Relaxed structures: Ga5P2As3

One point defect at a time was put into Ga5P2As3: Ga-on-P antisite (site 2 of 2); As-on-Ga antisite (site 3 of 5); As vacancy (site 2 of 3). The perfect cell has 30 atoms. Its lattice was held, and the atoms relaxed.

Ga5P2As3 (Cm), relaxed in PBE (VASP):
{"group": "Cm", "cell": {"a": 6.919, "b": 3.995, "c": 16.471, "beta": 98.05}, "sites": [["As", "2a", 0.0488, 0.5, 0.6478], ["As", "2a", 0.2502, 0.5, 0.2502], ["As", "2a", 0.4508, 0.5, 0.8525], ["Ga", "2a", 0.0015, 0, 0.0049], ["Ga", "2a", 0.0999, 0.5, 0.7999], ["Ga", "2a", 0.1979, 0, 0.595], ["Ga", "2a", 0.3012, 0.5, 0.4024], ["Ga", "2a", 0.3993, 0, 0.1974], ["P", "2a", 0.15, 0, 0.4488], ["P", "2a", 0.3503, 0, 0.0512]]}

A neutral Ga-on-P antisite (site 2 of 2) in Ga5P2As3 (Cm), 30-atom cell, relaxed in PBE (VASP):
30
Lattice="-5.9922 -3.4596 0 5.9922 -3.4596 0 1.9974 1.1532 16.3089" pbc="T T T"
Ga -1.991 -3.508 0.129
Ga -5.944 -3.432 0.123
Ga 1.959 -3.429 0.129
Ga -1.992 -1.15 0.739
P 0.005 -4.612 0.805
P 2.001 -1.149 0.805
Ga -0.002 -4.615 3.178
Ga 1.994 -1.154 3.178
Ga -2.004 -1.157 3.284
As -4.012 -2.316 4.074
As 0.008 -2.314 4.07
As 3.992 -2.296 4.07
Ga -3.997 -2.308 6.564
Ga -0.002 -2.31 6.563
Ga 3.991 -2.307 6.563
P -2 -3.457 7.314
P 1.999 -3.463 7.314
P -0.009 -0.005 7.311
Ga -1.996 -3.46 9.71
Ga 1.998 -3.458 9.71
Ga 0.002 0.001 9.702
As 0 -4.614 10.563
As -1.993 -1.151 10.563
As 1.996 -1.152 10.563
Ga 0.001 -4.624 13.06
Ga -1.985 -1.146 13.057
Ga 1.988 -1.147 13.06
As -3.984 -2.3 13.912
As 0 -2.316 13.913
As 3.986 -2.301 13.913

A neutral As-on-Ga antisite (site 3 of 5) in Ga5P2As3 (Cm), 30-atom cell, spin-polarized, relaxed in PBE (VASP):
30
Lattice="-5.9922 -3.4596 0 5.9922 -3.4596 0 1.9974 1.1532 16.3089" pbc="T T T"
Ga -2.002 -3.462 0.101
Ga 2.001 -3.453 0.106
Ga 0.007 0 0.106
P 0.001 -4.608 0.833
P -1.993 -1.154 0.833
P 2.003 -1.15 0.847
Ga -0.007 -4.613 3.209
Ga -2.001 -1.159 3.209
Ga 2 -1.152 3.217
As 0.005 -2.303 4.05
As 1.986 -5.761 4.057
As 3.993 -2.319 4.057
Ga 1.993 -5.754 6.526
Ga 0.021 -2.294 6.521
Ga 4.003 -2.317 6.526
P -1.983 -3.451 7.134
P 2.004 -3.454 7.298
P 0.009 0.003 7.298
As -2.005 -3.464 9.678
Ga 1.996 -3.455 9.676
Ga 0.003 -0.004 9.676
As 0.079 -4.658 10.621
As 3.995 -4.522 10.621
As 1.911 -1.203 10.643
Ga 0 -4.619 13.093
Ga 3.99 -4.61 13.093
Ga 1.982 -1.162 13.11
As -3.997 -2.31 13.931
As -0.014 -2.314 13.936
As 3.991 -2.307 13.931

A neutral As vacancy (site 2 of 3) in Ga5P2As3 (Cm), 30-atom cell, spin-polarized, relaxed in PBE (VASP):
29
Lattice="-5.9922 -3.4596 0 5.9922 -3.4596 0 1.9974 1.1532 16.3089" pbc="T T T"
Ga -1.988 -3.454 0.051
Ga 1.995 -3.449 0.057
Ga 0.008 -0.008 0.057
P 0.005 -4.615 0.807
P 3.995 -4.607 0.807
P 2.005 -1.149 0.825
Ga 0.004 -4.613 3.218
Ga 3.996 -4.609 3.218
Ga 2.006 -1.148 3.243
As 2.001 -5.752 4.096
As -0.003 -2.308 4.08
As 4.009 -2.31 4.096
Ga -3.988 -2.307 6.617
Ga -0.002 -2.307 6.594
Ga 3.997 -2.3 6.617
P -2.013 -3.469 7.381
P 1.993 -3.426 7.37
P 0.027 -0.02 7.37
Ga -2.324 -3.648 9.821
Ga 1.939 -3.104 9.799
Ga 0.279 -0.228 9.799
As 0.002 -4.65 10.465
As 3.964 -4.593 10.465
Ga 0.013 -4.612 12.91
Ga 4.002 -4.602 12.91
Ga 2.009 -1.146 13.173
As 2.01 -5.727 13.846
As -0.021 -2.318 13.833
As 4.035 -2.315 13.846
